Trigonal CoAg3C6P6 from first principles

This crystal was derived from CoAg3C6N6 (P-31m) by replacing N by P.

How was it computed?
Our DFT code relaxed the cell in r2SCAN, with our DFT code's soft PAW datasets, plane waves to 500 eV, Gaussian smearing of 0.02 eV. That geometry also served for the hybrid HSE06 (our DFT code). A copy was also relaxed with PBEsol (VASP).

Computing times, on virtual CPUs of a shared AMD EPYC server
Method | k-points | One run
r2SCAN (our DFT code) | 4×4×3 | 42 s on 1 CPU
PBEsol (VASP) | 4×4×3 | not given
MGGAC (VASP) | 4×4×3 | not given
HSE06 (our DFT code) | 2×2×2 | 58 s on 1 CPU
DD-RSH-CAM (our DFT code) | 2×2×2 | 78 s on 1 CPU
One run is the wall time to compute the 16-atom cell from scratch, at fixed geometry with those k-points, plus any analysis of its bands, orbitals and charges, which differs between methods. One run of DD-RSH-CAM (our DFT code) leaves out the run for its permittivity.

An atom moved by 0.8 Å as the cell relaxed, so its bonds may not be those that it was built with. A machine-learned potential finds that this structure, once disturbed, distorts and gains at least 133 meV per atom. The properties listed below are for a state with no moment on Co. The formation energy's elemental references include diamond-cubic C and orthorhombic P.

Where are the atoms?
The crystal is trigonal (P-31m). Its primitive cell in fractional coordinates:
a, b, c = 7.266, 7.266, 7.834 Å; α, β, γ = 90°, 90°, 120°
C 0.2092 0 0.3646
C 0.7908 0 0.6354
C 0 0.2092 0.3646
C 0 0.7908 0.6354
C 0.7908 0.7908 0.3646
C 0.2092 0.2092 0.6354
P 0.4124 0 0.2917
P 0.5876 0 0.7083
P 0 0.4124 0.2917
P 0 0.5876 0.7083
P 0.5876 0.5876 0.2917
P 0.4124 0.4124 0.7083
Co 0 0 0.5
Ag 0.5 0 0
Ag 0 0.5 0
Ag 0.5 0.5 0

What does the calculation predict?
Property | r2SCAN | HSE06 | PBEsol
Band gap (eV) | 1.64 | 2.42 | 1.06
Formation energy (eV/atom) | 1.092 | n/a | 1.199
Volume per atom (Å³) | 22.38 | n/a | 20.23
Harmonic-mean electron mass (m_e) | 1.942 | n/a | n/a

In r2SCAN the gap is indirect; the valence edge is mainly P p, C p and Co d.

What is known of its stability?
At 0 K, r2SCAN finds it unstable, with imaginary vibration at the zone centre (down to 50i cm⁻¹). In r2SCAN it is unstable against its elements.